Relaxed structures: CdSe

In CdSe, one Se atom in 16 was replaced by Cl, Te or I. All runs used one cell of 32 atoms, in which the atoms and the lattice relaxed.

Cl substituting for Se in CdSe (F-43m), 1 in 16, relaxed in PBEsol (VASP):
{"group": "I-43m", "cell": {"a": 12.227}, "sites": [["Cd", "8c", 0.1316, 0.1316, 0.1316], ["Cd", "24g", 0.1226, 0.3746, 0.3746], ["Cl", "2a", 0, 0, 0], ["Se", "6b", 0, 0, 0.5], ["Se", "24g", 0.0025, 0.2494, 0.7506]]}

Te substituting for Se in CdSe (F-43m), 1 in 16, relaxed in PBEsol (VASP):
{"group": "I-43m", "cell": {"a": 12.23}, "sites": [["Cd", "8c", 0.1312, 0.1312, 0.1312], ["Cd", "24g", 0.1238, 0.1238, 0.6256], ["Se", "6b", 0, 0, 0.5], ["Se", "24g", 0.0001, 0.2521, 0.7479], ["Te", "2a", 0, 0, 0]]}

I substituting for Se in CdSe (F-43m), 1 in 16, relaxed in PBEsol (VASP):
{"group": "I-43m", "cell": {"a": 12.293}, "sites": [["Cd", "8c", 0.1408, 0.1408, 0.1408], ["Cd", "24g", 0.1237, 0.3762, 0.3762], ["I", "2a", 0, 0, 0], ["Se", "6b", 0, 0, 0.5], ["Se", "24g", 0.0021, 0.252, 0.748]]}
